Relaxed structures: HfZr5N6

In HfZr5N6, every Zr atom was replaced by Ti or Ta. Each began in the structure of HfZr5N6, and the atoms and the lattice relaxed within its symmetry.

HfZr5N6 (P-6m2), relaxed in optB86b-vdW (VASP):
{"group": "P-6m2", "cell": {"a": 3.172, "c": 16.418}, "sites": [["Hf", "1f", "2/3", "1/3", 0.5], ["N", "2g", 0, 0, 0.0835], ["N", "2g", 0, 0, 0.2508], ["N", "2g", 0, 0, 0.4186], ["Zr", "1c", "1/3", "2/3", 0], ["Zr", "2h", "1/3", "2/3", 0.3341], ["Zr", "2i", "2/3", "1/3", 0.167]]}

HfZr5N6 (P-6m2), relaxed in r2SCAN-L (VASP):
{"group": "P-6m2", "cell": {"a": 3.181, "c": 16.466}, "sites": [["Hf", "1f", "2/3", "1/3", 0.5], ["N", "2g", 0, 0, 0.0836], ["N", "2g", 0, 0, 0.2509], ["N", "2g", 0, 0, 0.4189], ["Zr", "1c", "1/3", "2/3", 0], ["Zr", "2h", "1/3", "2/3", 0.3342], ["Zr", "2i", "2/3", "1/3", 0.1671]]}

HfZr5N6 (P-6m2), relaxed in HISS (our DFT code):
{"group": "P-6m2", "cell": {"a": 3.163, "c": 16.293}, "sites": [["Hf", "1f", "2/3", "1/3", 0.5], ["N", "2g", 0, 0, 0.0836], ["N", "2g", 0, 0, 0.2505], ["N", "2g", 0, 0, 0.418], ["Zr", "1c", "1/3", "2/3", 0], ["Zr", "2h", "1/3", "2/3", 0.3337], ["Zr", "2i", "2/3", "1/3", 0.1669]]}

HfTi5N6 (P-6m2), relaxed in optB86b-vdW (VASP):
{"group": "P-6m2", "cell": {"a": 2.966, "c": 15.482}, "sites": [["Hf", "1f", "2/3", "1/3", 0.5], ["N", "2g", 0, 0, 0.0821], ["N", "2g", 0, 0, 0.2462], ["N", "2g", 0, 0, 0.4105], ["Ti", "1c", "1/3", "2/3", 0], ["Ti", "2h", "1/3", "2/3", 0.3278], ["Ti", "2i", "2/3", "1/3", 0.164]]}

HfTi5N6 (P-6m2), relaxed in r2SCAN-L (VASP):
{"group": "P-6m2", "cell": {"a": 2.973, "c": 15.528}, "sites": [["Hf", "1f", "2/3", "1/3", 0.5], ["N", "2g", 0, 0, 0.0822], ["N", "2g", 0, 0, 0.2464], ["N", "2g", 0, 0, 0.4108], ["Ti", "1c", "1/3", "2/3", 0], ["Ti", "2h", "1/3", "2/3", 0.328], ["Ti", "2i", "2/3", "1/3", 0.164]]}

HfTi5N6 (P-6m2), relaxed in r2SCAN+SOC (our DFT code):
{"group": "P-6m2", "cell": {"a": 2.968, "c": 15.494}, "sites": [["Hf", "1f", "2/3", "1/3", 0.5], ["N", "2g", 0, 0, 0.0822], ["N", "2g", 0, 0, 0.2463], ["N", "2g", 0, 0, 0.4106], ["Ti", "1c", "1/3", "2/3", 0], ["Ti", "2h", "1/3", "2/3", 0.3278], ["Ti", "2i", "2/3", "1/3", 0.164]]}

HfTi5N6 (P-6m2), relaxed in HISS (our DFT code):
{"group": "P-6m2", "cell": {"a": 2.946, "c": 15.341}, "sites": [["Hf", "1f", "2/3", "1/3", 0.5], ["N", "2g", 0, 0, 0.0821], ["N", "2g", 0, 0, 0.2461], ["N", "2g", 0, 0, 0.4099], ["Ti", "1c", "1/3", "2/3", 0], ["Ti", "2h", "1/3", "2/3", 0.3275], ["Ti", "2i", "2/3", "1/3", 0.1638]]}

HfTi5N6 (P-6m2), relaxed in HSE06 (our DFT code):
{"group": "P-6m2", "cell": {"a": 2.956, "c": 15.39}, "sites": [["Hf", "1f", "2/3", "1/3", 0.5], ["N", "2g", 0, 0, 0.0821], ["N", "2g", 0, 0, 0.246], ["N", "2g", 0, 0, 0.4099], ["Ti", "1c", "1/3", "2/3", 0], ["Ti", "2h", "1/3", "2/3", 0.3275], ["Ti", "2i", "2/3", "1/3", 0.1638]]}

HfTa5N6 (P-6m2), relaxed in optB86b-vdW (VASP):
{"group": "P-6m2", "cell": {"a": 2.98, "c": 16.808}, "sites": [["Hf", "1f", "2/3", "1/3", 0.5], ["N", "2g", 0, 0, 0.0835], ["N", "2g", 0, 0, 0.25], ["N", "2g", 0, 0, 0.4137], ["Ta", "1c", "1/3", "2/3", 0], ["Ta", "2h", "1/3", "2/3", 0.3339], ["Ta", "2i", "2/3", "1/3", 0.1669]]}

HfTa5N6 (P-6m2), relaxed in r2SCAN+SOC (our DFT code):
{"group": "P-6m2", "cell": {"a": 2.972, "c": 16.826}, "sites": [["Hf", "1f", "2/3", "1/3", 0.5], ["N", "2g", 0, 0, 0.0835], ["N", "2g", 0, 0, 0.2498], ["N", "2g", 0, 0, 0.4132], ["Ta", "1c", "1/3", "2/3", 0], ["Ta", "2h", "1/3", "2/3", 0.3337], ["Ta", "2i", "2/3", "1/3", 0.1668]]}

HfTa5N6 (P-6m2), relaxed in HISS (our DFT code):
{"group": "P-6m2", "cell": {"a": 2.956, "c": 16.727}, "sites": [["Hf", "1f", "2/3", "1/3", 0.5], ["N", "2g", 0, 0, 0.0835], ["N", "2g", 0, 0, 0.2499], ["N", "2g", 0, 0, 0.4132], ["Ta", "1c", "1/3", "2/3", 0], ["Ta", "2h", "1/3", "2/3", 0.3337], ["Ta", "2i", "2/3", "1/3", 0.1668]]}

HfTa5N6 (P-6m2), relaxed in HSE06 (our DFT code):
{"group": "P-6m2", "cell": {"a": 2.967, "c": 16.751}, "sites": [["Hf", "1f", "2/3", "1/3", 0.5], ["N", "2g", 0, 0, 0.0835], ["N", "2g", 0, 0, 0.2498], ["N", "2g", 0, 0, 0.4131], ["Ta", "1c", "1/3", "2/3", 0], ["Ta", "2h", "1/3", "2/3", 0.3337], ["Ta", "2i", "2/3", "1/3", 0.1668]]}

HfTa5N6 (P-6m2), held on the lattice of HfZr5N6, relaxed in r2SCAN (our DFT code):
{"group": "P-6m2", "cell": {"a": 3.178, "c": 16.441}, "sites": [["Hf", "1f", "2/3", "1/3", 0.5], ["N", "2g", 0, 0, 0.0837], ["N", "2g", 0, 0, 0.25], ["N", "2g", 0, 0, 0.4135], ["Ta", "1c", "1/3", "2/3", 0], ["Ta", "2h", "1/3", "2/3", 0.3343], ["Ta", "2i", "2/3", "1/3", 0.167]]}

HfTa5N6 (P-6m2), held on the lattice of HfZr5N6, relaxed in PBEsol (our DFT code):
{"group": "P-6m2", "cell": {"a": 3.157, "c": 16.302}, "sites": [["Hf", "1f", "2/3", "1/3", 0.5], ["N", "2g", 0, 0, 0.0834], ["N", "2g", 0, 0, 0.2494], ["N", "2g", 0, 0, 0.4132], ["Ta", "1c", "1/3", "2/3", 0], ["Ta", "2h", "1/3", "2/3", 0.3337], ["Ta", "2i", "2/3", "1/3", 0.1665]]}

HfTa5N6 (P-6m2), held on the lattice of HfZr5N6, relaxed in optB86b-vdW (VASP):
{"group": "P-6m2", "cell": {"a": 3.172, "c": 16.417}, "sites": [["Hf", "1f", "2/3", "1/3", 0.5], ["N", "2g", 0, 0, 0.0836], ["N", "2g", 0, 0, 0.2499], ["N", "2g", 0, 0, 0.4139], ["Ta", "1c", "1/3", "2/3", 0], ["Ta", "2h", "1/3", "2/3", 0.3342], ["Ta", "2i", "2/3", "1/3", 0.1668]]}

HfTa5N6 (P-6m2), held on the lattice of HfZr5N6, relaxed in r2SCAN+SOC (our DFT code):
{"group": "P-6m2", "cell": {"a": 3.178, "c": 16.437}, "sites": [["Hf", "1f", "2/3", "1/3", 0.5], ["N", "2g", 0, 0, 0.0837], ["N", "2g", 0, 0, 0.2501], ["N", "2g", 0, 0, 0.4136], ["Ta", "1c", "1/3", "2/3", 0], ["Ta", "2h", "1/3", "2/3", 0.3344], ["Ta", "2i", "2/3", "1/3", 0.167]]}

HfTa5N6 (P-6m2), held on the lattice of HfZr5N6, relaxed in HISS (our DFT code):
{"group": "P-6m2", "cell": {"a": 3.164, "c": 16.292}, "sites": [["Hf", "1f", "2/3", "1/3", 0.5], ["N", "2g", 0, 0, 0.0839], ["N", "2g", 0, 0, 0.2505], ["N", "2g", 0, 0, 0.4137], ["Ta", "1c", "1/3", "2/3", 0], ["Ta", "2h", "1/3", "2/3", 0.3346], ["Ta", "2i", "2/3", "1/3", 0.1673]]}

HfTa5N6 (P-6m2), held on the lattice of HfZr5N6, relaxed in HSE06 (our DFT code):
{"group": "P-6m2", "cell": {"a": 3.168, "c": 16.328}, "sites": [["Hf", "1f", "2/3", "1/3", 0.5], ["N", "2g", 0, 0, 0.0838], ["N", "2g", 0, 0, 0.2503], ["N", "2g", 0, 0, 0.4136], ["Ta", "1c", "1/3", "2/3", 0], ["Ta", "2h", "1/3", "2/3", 0.3344], ["Ta", "2i", "2/3", "1/3", 0.1672]]}
